Relaxed structures: ZnAl2Se4

In ZnAl2Se4, one Se atom in 32 was replaced by P or Te. All runs used one cell of 56 atoms, in which the atoms and the lattice relaxed.

ZnAl2Se4 (I41/amd), relaxed in PBEsol:
{"group": "I4_1/amd", "origin": 2, "cell": {"a": 7.458, "c": 10.544}, "sites": [["Al", "8d", 0, 0, 0.5], ["Se", "16h", 0, 0.0176, 0.2588], ["Zn", "4a", 0, 0.25, 0.875]]}

P substituting for Se in ZnAl2Se4 (I41/amd), 1 in 32, relaxed in PBEsol:
56
Lattice="-0.0111 -0.0119 -10.5284 -0.0111 -10.5284 -0.0119 -10.5355 5.259 5.259" pbc="T T T"
Se -1.243 -9.312 -9.316
Al -1.337 -1.329 -9.212
Se -1.444 -3.87 -9.129
Zn -2.645 -7.899 -7.905
Se -6.703 -6.727 -6.684
Se -3.881 -3.882 -6.678
Se -1.462 -1.416 -6.675
Al -1.337 -3.954 -6.588
Al -4.049 -1.322 -6.581
Al -6.59 1.226 -6.581
Se -1.231 -6.493 -6.499
P -6.462 -1.209 -6.468
Se -4.038 1.232 -6.489
Zn -5.299 -5.3 -5.29
Zn -0.016 -0.023 -5.281
Al -1.319 -6.589 -3.962
Al -9.235 -3.965 -3.982
Se -1.232 -4.045 -4.042
Al -6.59 -1.323 -4.032
Se -4.038 -1.23 -4.026
Se -6.492 1.23 -4.029
Al -3.953 1.305 -3.954
Se -9.327 4.02 -4.041
Se -1.418 -9.129 -3.87
Se -3.866 -6.678 -3.867
Se -6.694 -3.884 -3.879
Se -9.147 -1.421 -3.876
Zn -2.633 -2.635 -2.629
Zn -7.907 2.629 -2.63
Se -6.692 -1.414 -1.457
Se -1.427 -6.675 -1.417
Se -9.143 -3.873 -1.431
Se -3.855 1.403 -1.408
Al -1.319 -9.22 -1.331
Al -3.967 -6.587 -1.329
Al -6.6 -3.937 -1.32
Al -9.221 -1.328 -1.325
Se -6.509 -6.491 -1.233
Se -4.059 -4.044 -1.234
Se -1.22 -1.229 -1.223
Se -9.327 1.217 -1.238
Zn -0.016 -5.267 -0.009
Zn -5.287 -0.02 -0.03
Se -4.059 -6.493 1.214
Se -6.52 -4.031 1.227
Se -9.31 -1.249 1.223
Al -6.6 -6.578 1.321
Al -3.985 -3.951 1.308
Al -9.224 1.289 1.305
Se -3.869 -1.408 1.388
Se -6.683 1.391 1.386
Se -9.132 3.839 1.397
Zn -7.8 -2.515 2.743
Se -9.136 1.394 3.85
Al -9.21 3.945 3.943
Se -9.31 -4.036 4.01

Te substituting for Se in ZnAl2Se4 (I41/amd), 1 in 32, relaxed in PBEsol:
56
Lattice="-0.0024 -0.0019 -10.5778 -0.0024 -10.5778 -0.0019 -10.5716 5.2875 5.2875" pbc="T T T"
Se -1.23 -9.352 -9.347
Al -1.309 -1.325 -9.269
Se -1.402 -3.874 -9.162
Zn -2.647 -7.932 -7.936
Se -6.709 -6.66 -6.714
Se -3.842 -3.88 -6.707
Se -1.378 -1.422 -6.71
Al -1.309 -3.981 -6.613
Te -6.579 -1.291 -6.579
Al -3.886 -1.321 -6.609
Al -6.606 1.406 -6.608
Se -1.242 -6.521 -6.521
Se -4.049 1.239 -6.513
Zn -0.004 -10.568 -5.28
Zn -5.274 -5.271 -5.283
Zn -10.566 -0.004 -5.292
Se -1.228 -4.057 -4.062
Se -6.513 1.237 -4.051
Se -9.339 4.062 -4.063
Al -1.341 -6.606 -3.974
Al -9.255 -3.966 -3.954
Se -4.049 -1.225 -4.049
Al -3.965 1.323 -3.965
Se -1.422 -9.158 -3.87
Se -3.877 -6.703 -3.868
Se -6.703 -3.879 -3.852
Se -9.167 -1.418 -3.851
Al -6.606 -1.32 -3.882
Zn -2.645 -2.646 -2.642
Zn -7.93 2.643 -2.645
Se -1.41 -6.706 -1.418
Se -9.158 -3.876 -1.411
Se -6.707 -1.424 -1.37
Se -3.874 1.422 -1.413
Al -1.341 -9.262 -1.318
Al -3.96 -6.608 -1.32
Al -6.606 -3.991 -1.328
Al -9.274 -1.328 -1.324
Se -6.511 -6.53 -1.242
Se -4.055 -4.063 -1.226
Se -1.239 -1.231 -1.232
Se -9.339 1.225 -1.226
Zn -5.271 0.007 0.019
Se -4.055 -6.514 1.225
Se -6.507 -4.09 1.197
Se -9.382 -1.225 1.202
Al -6.606 -6.616 1.297
Al -3.943 -3.966 1.322
Al -9.252 1.336 1.323
Se -3.84 -1.417 1.41
Se -6.701 1.437 1.41
Se -9.155 3.879 1.414
Zn -8.063 -2.778 2.51
Se -9.165 1.439 3.871
Al -9.272 3.966 3.962
Se -9.382 -4.086 4.063
